Relaxed structures: CoCrO4

In CoCrO4, every Co atom was replaced by Mg or Ni. Each began in the structure of CoCrO4, and the atoms and the lattice relaxed within its symmetry.

MgCrO4 (Cmcm), relaxed in PBEsol (VASP):
{"group": "Cmcm", "cell": {"a": 5.474, "b": 8.33, "c": 6.361}, "sites": [["Cr", "4c", 0, 0.3585, 0.75], ["Mg", "4a", 0, 0, 0], ["O", "8f", 0, 0.246, 0.5433], ["O", "8g", 0.2468, 0.0271, 0.25]]}

NiCrO4 (Cmcm), spin-polarized, relaxed in PBEsol (VASP):
{"group": "Cmcm", "cell": {"a": 5.43, "b": 8.086, "c": 6.054}, "sites": [["Cr", "4c", 0, 0.3572, 0.75], ["Ni", "4a", 0, 0, 0], ["O", "8f", 0, 0.2371, 0.5347], ["O", "8g", 0.2409, 0.0236, 0.25]]}
